Relaxed structures: Rb2ThCl2I4

One point defect at a time was put into Rb2ThCl2I4: I-on-Cl antisite; Th vacancy; O interstitial. The perfect cell has 36 atoms. Its lattice was held, and the atoms relaxed.

Rb2ThCl2I4 (C2/m), relaxed in HSE06:
{"group": "C2/m", "cell": {"a": 13.614, "b": 8.632, "c": 6.788, "beta": 99.98}, "sites": [["Cl", "4i", 0.1526, 0, 0.2979], ["I", "8j", 0.1024, 0.2578, 0.7939], ["Rb", "4i", 0.165, 0.5, 0.2843], ["Th", "2a", 0, 0, 0]]}

A neutral I-on-Cl antisite in Rb2ThCl2I4 (C2/m), 36-atom cell, relaxed in HSE06:
36
Lattice="1.2411 8.6316 -6.674 -1.2411 8.6316 6.674 13.6133 0 0.1318" pbc="T T T"
Rb 9.925 8.632 -4.721
I 3.057 8.632 -4.474
Cl 5.091 4.379 -1.923
Cl 11.941 8.632 -1.903
Cl 5.091 12.884 -1.923
Rb 11.741 4.429 -1.818
Rb 11.741 12.834 -1.818
Rb 5.095 8.632 -1.538
I 1.613 2.207 -1.447
I 1.613 15.056 -1.447
I 8.469 2.111 -1.336
I 1.601 6.35 -1.261
I 8.462 6.564 -1.308
I 8.462 10.699 -1.308
I 1.601 10.913 -1.261
I 8.469 15.152 -1.336
Th 6.834 4.317 0.055
Th 6.834 12.947 0.055
Th 13.586 8.632 0.169
I 5.224 2.077 1.403
I 11.922 2.223 1.393
I 11.922 15.041 1.393
I 5.224 15.186 1.403
I 11.894 6.427 1.505
I 5.187 6.5 1.506
I 5.187 10.763 1.506
I 11.894 10.837 1.505
Rb 1.897 4.129 1.937
Rb 1.897 13.134 1.937
Cl 1.704 8.632 2.021
Rb 8.652 8.632 1.953
Cl 8.545 4.3 2.059
Cl 8.545 12.963 2.059
Cl 10.56 8.632 4.682
Rb 3.657 8.632 4.812
Th 12.275 8.632 6.648

A neutral I-on-Cl antisite in Rb2ThCl2I4 (C2/m), 36-atom cell, relaxed in PBEsol:
36
Lattice="1.1711 8.4267 -6.4759 -1.1711 8.4267 6.4759 13.2365 0 0.2007" pbc="T T T"
Rb 9.567 8.427 -4.507
I 2.934 8.427 -4.301
Cl 4.921 4.27 -1.883
Cl 4.921 12.584 -1.883
Cl 11.594 8.427 -1.831
Rb 11.476 4.305 -1.722
Rb 11.476 12.549 -1.722
Rb 5.029 8.427 -1.519
I 1.608 2.191 -1.431
I 1.608 14.663 -1.431
I 8.259 2.023 -1.28
I 1.618 6.175 -1.254
I 8.282 6.426 -1.262
I 8.282 10.428 -1.262
I 1.618 10.679 -1.254
I 8.259 14.831 -1.28
Th 6.639 4.217 0.095
Th 6.639 12.637 0.095
Th 13.223 8.427 0.232
I 5.041 2.005 1.455
I 11.546 2.198 1.452
I 4.995 6.381 1.521
I 4.995 10.472 1.521
I 11.546 14.655 1.452
I 5.041 14.848 1.455
I 11.548 6.233 1.555
I 11.548 10.62 1.555
Rb 1.771 4.064 1.906
Rb 8.342 8.427 1.947
Rb 1.771 12.789 1.906
Cl 1.692 8.427 2.015
Cl 8.328 4.214 2.095
Cl 8.328 12.639 2.095
Cl 10.269 8.427 4.544
Rb 3.646 8.427 4.702
Th 11.962 8.427 6.511

A neutral I-on-Cl antisite in Rb2ThCl2I4 (C2/m), 36-atom cell, relaxed in r2SCAN:
36
Lattice="1.1839 8.5902 -6.5763 -1.1839 8.5902 6.5763 13.4655 0 0.219" pbc="T T T"
Rb 9.736 8.59 -4.546
I 2.971 8.59 -4.373
Cl 5.021 4.361 -1.893
Cl 5.021 12.82 -1.893
Rb 11.662 4.39 -1.76
Cl 11.811 8.59 -1.835
Rb 11.662 12.79 -1.76
Rb 5.099 8.59 -1.544
I 1.63 2.214 -1.445
I 1.63 14.966 -1.445
I 8.4 2.083 -1.285
I 8.415 6.54 -1.263
I 8.415 10.64 -1.263
I 8.4 15.097 -1.285
I 1.624 6.301 -1.246
I 1.624 10.879 -1.246
Th 6.758 4.3 0.1
Th 6.758 12.88 0.1
Th 13.444 8.59 0.256
I 5.143 2.061 1.461
I 11.756 2.227 1.476
I 5.089 6.49 1.538
I 5.089 10.691 1.538
I 11.756 14.953 1.476
I 5.143 15.119 1.461
I 11.741 6.376 1.585
I 11.741 10.804 1.585
Rb 1.819 4.137 1.965
Cl 1.703 8.59 2.034
Rb 8.5 8.59 2.017
Rb 1.819 13.043 1.965
Cl 8.46 4.294 2.119
Cl 8.46 12.887 2.119
Rb 3.71 8.59 4.747
Cl 10.472 8.59 4.651
Th 12.181 8.59 6.631

A neutral Th vacancy in Rb2ThCl2I4 (C2/m), 36-atom cell, relaxed in HSE06:
{"group": "C2/m", "cell": {"a": 13.577, "b": 17.263, "c": 13.614, "beta": 99.98}, "sites": [["Cl", "4i", 0.105, 0, 0.9088], ["Cl", "4i", 0.145, 0.5, 0.1556], ["Cl", "8j", 0.1521, 0.2526, 0.6482], ["I", "8j", 0.1001, 0.121, 0.3918], ["I", "8j", 0.1025, 0.3789, 0.3979], ["I", "8j", 0.1062, 0.3744, 0.8951], ["I", "8j", 0.1095, 0.1526, 0.9035], ["Rb", "4i", 0.1358, 0.5, 0.6529], ["Rb", "4i", 0.1409, 0, 0.6737], ["Rb", "8j", 0.1452, 0.2579, 0.161], ["Th", "2b", 0, 0.5, 0], ["Th", "4h", 0, 0.2488, 0.5]]}

A neutral Th vacancy in Rb2ThCl2I4 (C2/m), 36-atom cell, relaxed in PBEsol:
{"group": "C2/m", "cell": {"a": 13.162, "b": 16.853, "c": 13.238, "beta": 99.38}, "sites": [["Cl", "4i", 0.1042, 0, 0.9078], ["Cl", "4i", 0.1469, 0.5, 0.1585], ["Cl", "8j", 0.1556, 0.2533, 0.6499], ["I", "8j", 0.1033, 0.1193, 0.3892], ["I", "8j", 0.1051, 0.381, 0.395], ["I", "8j", 0.1097, 0.1569, 0.9019], ["I", "8j", 0.1104, 0.3729, 0.8927], ["Rb", "4i", 0.1406, 0.5, 0.6509], ["Rb", "4i", 0.1414, 0, 0.6706], ["Rb", "8j", 0.1443, 0.2587, 0.1599], ["Th", "2b", 0, 0.5, 0], ["Th", "4h", 0, 0.2491, 0.5]]}

A neutral Th vacancy in Rb2ThCl2I4 (C2/m), 36-atom cell, relaxed in r2SCAN:
{"group": "C2/m", "cell": {"a": 13.364, "b": 17.18, "c": 13.467, "beta": 99.27}, "sites": [["Cl", "4i", 0.1032, 0, 0.908], ["Cl", "4i", 0.1469, 0.5, 0.1561], ["Cl", "8j", 0.1544, 0.2528, 0.6485], ["I", "8j", 0.1022, 0.1201, 0.3892], ["I", "8j", 0.1044, 0.3799, 0.3953], ["I", "8j", 0.1093, 0.1548, 0.9014], ["I", "8j", 0.1099, 0.3744, 0.8926], ["Rb", "4i", 0.1418, 0.5, 0.651], ["Rb", "4i", 0.1432, 0, 0.672], ["Rb", "8j", 0.1455, 0.2582, 0.1603], ["Th", "2b", 0, 0.5, 0], ["Th", "4h", 0, 0.249, 0.5]]}

A neutral O interstitial in Rb2ThCl2I4 (C2/m), 36-atom cell, relaxed in HSE06:
37
Lattice="1.2411 8.6316 -6.674 -1.2411 8.6316 6.674 13.6133 0 0.1318" pbc="T T T"
I 6.622 9.635 -5.391
Rb 10.4 9.176 -4.882
Cl 2.949 8.306 -4.601
Cl 5.09 13.304 -2.026
Cl 11.808 9.173 -1.821
Rb 11.84 12.794 -1.842
Rb 11.449 4.135 -1.676
Cl 4.833 5.006 -1.654
Rb 4.828 8.412 -1.668
I 1.006 6.201 -1.553
I 8.166 2.118 -1.541
I 8.089 10.678 -1.468
I 2.177 1.957 -1.388
I 8.613 6.512 -1.415
I 1.468 14.94 -1.43
I 1.798 10.677 -1.318
I 8.483 15.23 -1.11
Th 0.146 0.072 -0.021
Th 6.755 12.982 0.016
Th 6.826 4.423 0.1
Th 13.529 8.654 0.131
O 5.582 2.986 0.953
I 11.834 15.279 1.342
Rb 2.634 4.472 1.381
I 4.863 11.041 1.431
I 12.586 2.551 1.558
I 11.617 6.75 1.576
I 12.283 11.06 1.641
I 5.118 15.191 1.602
I 5.688 6.895 1.666
Cl 1.801 8.102 1.779
Cl 8.536 12.629 1.93
Cl 8.706 3.943 1.984
Rb 8.792 9.122 1.961
Rb 1.751 13.29 2.075
Rb 3.713 8.165 4.526
Cl 10.706 9.195 4.916

A neutral O interstitial in Rb2ThCl2I4 (C2/m), 36-atom cell, relaxed in PBEsol:
37
Lattice="1.1711 8.4267 -6.4759 -1.1711 8.4267 6.4759 13.2365 0 0.2007" pbc="T T T"
I 6.345 9.359 -5.133
Rb 10.041 8.943 -4.699
Cl 2.843 8.06 -4.404
Cl 4.934 12.999 -1.985
Cl 11.469 8.949 -1.747
Rb 11.519 12.471 -1.726
Cl 4.655 4.916 -1.635
Rb 4.708 8.25 -1.605
Rb 11.141 4.004 -1.538
I 1.001 6.024 -1.548
I 7.959 10.4 -1.456
I 1.468 14.57 -1.452
I 2.109 1.955 -1.387
I 8.405 6.412 -1.379
I 1.763 10.503 -1.271
I 8.309 14.92 -1.088
Th 0.13 0.056 -0.014
Th 6.618 12.668 0.016
Th 6.621 4.345 0.126
Th 13.163 8.439 0.208
O 5.345 2.974 1.016
Rb 2.561 4.378 1.366
I 4.726 10.769 1.434
I 11.484 14.834 1.398
I 11.292 6.521 1.641
I 12.236 2.505 1.658
I 5.534 6.814 1.665
I 11.882 10.793 1.721
I 4.97 14.802 1.654
Cl 1.822 7.903 1.758
Rb 8.552 8.904 1.947
Cl 8.528 3.843 1.956
Cl 8.358 12.344 1.95
Rb 1.665 12.949 1.99
Rb 3.652 8.002 4.464
Cl 10.35 8.968 4.842
I 6.715 10.454 4.968

A neutral O interstitial in Rb2ThCl2I4 (C2/m), 36-atom cell, relaxed in r2SCAN:
37
Lattice="1.1839 8.5902 -6.5763 -1.1839 8.5902 6.5763 13.4655 0 0.219" pbc="T T T"
I 6.441 9.642 -5.225
Rb 10.159 9.081 -4.697
Cl 2.879 8.239 -4.497
Cl 5.042 13.24 -1.994
Rb 11.706 12.712 -1.773
Cl 4.79 4.97 -1.689
Rb 4.79 8.378 -1.67
Cl 11.692 9.102 -1.748
Rb 11.391 4.078 -1.627
I 1.071 6.162 -1.513
I 2.137 1.979 -1.386
I 8.567 6.496 -1.396
I 8.093 10.614 -1.41
I 1.474 14.857 -1.448
I 1.799 10.661 -1.304
I 8.473 15.149 -1.124
Th 0.123 0.055 -0.016
Th 6.723 12.924 0.044
Th 6.744 4.425 0.122
Th 13.392 8.608 0.236
O 5.426 3.066 1.023
Rb 2.59 4.43 1.447
I 4.817 10.988 1.464
I 11.682 15.166 1.462
I 5.079 15.147 1.626
I 12.396 2.531 1.653
I 11.48 6.677 1.667
I 5.596 6.913 1.651
I 12.091 11.013 1.725
Cl 1.806 8.101 1.823
Cl 8.608 3.91 2.019
Rb 8.673 9.077 2.037
Cl 8.475 12.602 1.996
Rb 1.72 13.208 2.046
Rb 3.734 8.159 4.522
Cl 10.579 9.116 4.907
I 6.877 10.657 5.099
